Tetragonal NbCo4Al5 from first principles

This crystal was derived from NbNi4Al5 (P4/mmm) by replacing Ni by Co.

Our DFT code relaxed the cell in r2SCAN, with our DFT code's soft PAW datasets, plane waves to 500 eV, Gaussian smearing of 0.1 eV. A copy was also relaxed with the hybrid HSE06 (our DFT code) and PBEsol (our DFT code).

Computing times, on virtual CPUs of a shared AMD EPYC server
Method | k-points | One run
r2SCAN (our DFT code) | 10×10×2 | 37 s on 1 CPU
PBEsol (our DFT code) | 10×10×2 | 19 s on 1 CPU
SCAN (VASP) | 10×10×2 | not given
HSE06 (our DFT code) | 10×10×2 | 53 s on 4 CPUs
PBEsol+DMFT (w2dynamics) | 12×12×2 | not given
One run is the wall time to compute the 10-atom cell from scratch, at fixed geometry with those k-points, plus any analysis of its bands, orbitals and charges, which differs between methods. DMFT's k-points and times are for primitive cells, which can have fewer atoms, and one run covers its bands and all the iterations of its loop.

The properties listed below are for a state with no moment on Co. The resistivity is only the part that phonons cause in a perfect, ordered crystal, by the Boltzmann equation with harmonic phonons and no thermal expansion. In tests, half of 74 compounds measured 1.1 to 2 times r2SCAN's value, or 1.2 to 2.1 times PBEsol's, in part from their defects. A quarter measured more, carbides often several times as much, and a few about a third less than was computed. The mean over directions is the inverse of the mean conductivity, and is near a polycrystal's value. HSE06 tends to make a metal's bands too wide and its moments too large, so a GGA is often nearer to measurement. The density of states is a broadened average over interpolated bands, and can be 20% or more from the value at the Fermi level itself.

Tetragonal, P4/mmm (No. 123), with a = 2.831 Å, c = 15.350 Å
Al 1d (1/2, 1/2, 1/2), 2h (1/2, 1/2, 0.1322), 2h (1/2, 1/2, 0.3157)
Co 2g (0, 0, 0.2237), 2g (0, 0, 0.4082)
Nb 1a (0, 0, 0)

Property | r2SCAN | HSE06 | PBEsol
Formation energy (eV/atom) | −0.506 | −0.437 | −0.555
Volume per atom (Å³) | 12.31 | 12.14 | 12.25
Resistivity from phonons at 300 K (mean over directions), in μΩ cm | 10.7 | n/a | 10.8
Bulk modulus (GPa) | n/a | 191 | 183
Density of states at E_F (states/eV per atom) | 0.47 | 0.27 | 0.53
Shear modulus (GPa) | n/a | 134 | 111

It has no band gap in r2SCAN, and the states at the Fermi level are mainly Co d. It has none in HSE06 either. Dynamical mean-field theory (PBEsol+DMFT in w2dynamics; U = 7.3 eV and J = 0.88 eV on Co d; U = 3 eV and J = 0.48 eV on Nb d) describes the paramagnet at 600 K. Such results depend on U and J. The paramagnet is a Fermi liquid. It has a mass enhancement of 1.4 and no large unscreened d moment.

At 0 K, r2SCAN finds no imaginary vibration in a supercell of 500 atoms.